Relaxed structures: ScGa3N4

Biaxial strain was applied to ScGa3N4 in the (110) plane. Positive strain is tensile. The atoms and the rest of the lattice relaxed, so that the only stress is the imposed one.

ScGa3N4 (Pm-3m), +0.5% biaxial strain in the (110) plane, relaxed in PBEsol (VASP):
{"group": "Cmmm", "cell": {"a": 6.076, "b": 6.123, "c": 4.329}, "sites": [["Ga", "2c", 0, 0.5, 0.5], ["Ga", "4e", 0.25, 0.25, 0], ["N", "2a", 0, 0, 0], ["N", "2b", 0, 0.5, 0], ["N", "4f", 0.25, 0.25, 0.5], ["Sc", "2d", 0, 0, 0.5]]}

ScGa3N4 (Pm-3m), +1% biaxial strain in the (110) plane, relaxed in PBEsol (VASP):
{"group": "Cmmm", "cell": {"a": 6.062, "b": 6.153, "c": 4.351}, "sites": [["Ga", "2c", 0, 0.5, 0.5], ["Ga", "4e", 0.25, 0.25, 0], ["N", "2a", 0, 0, 0], ["N", "2b", 0, 0.5, 0], ["N", "4f", 0.25, 0.25, 0.5], ["Sc", "2d", 0, 0, 0.5]]}

ScGa3N4 (Pm-3m), +1.5% biaxial strain in the (110) plane, relaxed in PBEsol (VASP):
{"group": "Cmmm", "cell": {"a": 6.048, "b": 6.184, "c": 4.373}, "sites": [["Ga", "2c", 0, 0.5, 0.5], ["Ga", "4e", 0.25, 0.25, 0], ["N", "2a", 0, 0, 0], ["N", "2b", 0, 0.5, 0], ["N", "4f", 0.25, 0.25, 0.5], ["Sc", "2d", 0, 0, 0.5]]}

ScGa3N4 (Pm-3m), +1.5% biaxial strain in the (110) plane, other dimensions held, relaxed in PBEsol (VASP):
{"group": "Cmmm", "cell": {"a": 6.092, "b": 6.184, "c": 4.373}, "sites": [["Ga", "2c", 0, 0.5, 0.5], ["Ga", "4e", 0.25, 0.25, 0], ["N", "2a", 0, 0, 0], ["N", "2b", 0, 0.5, 0], ["N", "4f", 0.25, 0.25, 0.5], ["Sc", "2d", 0, 0, 0.5]]}
